Relaxed structures: Sc2In2AlN5

One point defect at a time was put into Sc2In2AlN5: In-on-Al antisite; In vacancy (site 2 of 2). The perfect cell has 40 atoms. Its lattice was held, and the atoms relaxed.

A neutral In-on-Al antisite in Sc2In2AlN5 (R3m), 40-atom cell, relaxed in PBEsol (VASP):
{"group": "R3m", "cell": {"a": 6.326, "c": 38.675}, "sites": [["Al", "9b", 0.1669, 0.3337, 0.9314], ["In", "3a", 0, 0, 0.4013], ["In", "3a", 0, 0, 0.598], ["In", "3a", 0, 0, 0.998], ["In", "9b", 0.0004, 0.5002, 0.4012], ["In", "9b", 0.0019, 0.5009, 0.9972], ["N", "3a", 0, 0, 0.1033], ["N", "3a", 0, 0, 0.2934], ["N", "3a", 0, 0, 0.5024], ["N", "3a", 0, 0, 0.6984], ["N", "3a", 0, 0, 0.9018], ["N", "9b", 0.0001, 0.5001, 0.1031], ["N", "9b", 0.0024, 0.5012, 0.5016], ["N", "9b", 0.0164, 0.5082, 0.901], ["N", "9b", 0.1673, 0.3346, 0.0328], ["N", "9b", 0.1754, 0.3508, 0.6279], ["Sc", "3a", 0, 0, 0.2015], ["Sc", "3a", 0, 0, 0.8019], ["Sc", "9b", 0.0001, 0.5, 0.8019], ["Sc", "9b", 0.1677, 0.3354, 0.5352]]}

A neutral In vacancy (site 2 of 2) in Sc2In2AlN5 (R3m), 40-atom cell, spin-polarized, relaxed in PBEsol (VASP):
{"group": "R3m", "cell": {"a": 6.326, "c": 38.675}, "sites": [["Al", "3a", 0, 0, 0.5987], ["Al", "9b", 0.1678, 0.3357, 0.9313], ["In", "3a", 0, 0, 0.9949], ["In", "9b", 0.0009, 0.5005, 0.4018], ["In", "9b", 0.0045, 0.5022, 0.9983], ["N", "3a", 0, 0, 0.1032], ["N", "3a", 0, 0, 0.2927], ["N", "3a", 0, 0, 0.5026], ["N", "3a", 0, 0, 0.6993], ["N", "3a", 0, 0, 0.9025], ["N", "9b", 0.0012, 0.5006, 0.9023], ["N", "9b", 0.0037, 0.5018, 0.2923], ["N", "9b", 0.017, 0.5085, 0.6968], ["N", "9b", 0.1669, 0.3338, 0.8365], ["N", "9b", 0.1713, 0.3425, 0.4385], ["Sc", "3a", 0, 0, 0.2014], ["Sc", "3a", 0, 0, 0.803], ["Sc", "9b", 0.0008, 0.5004, 0.2023], ["Sc", "9b", 0.1702, 0.3404, 0.1336]]}
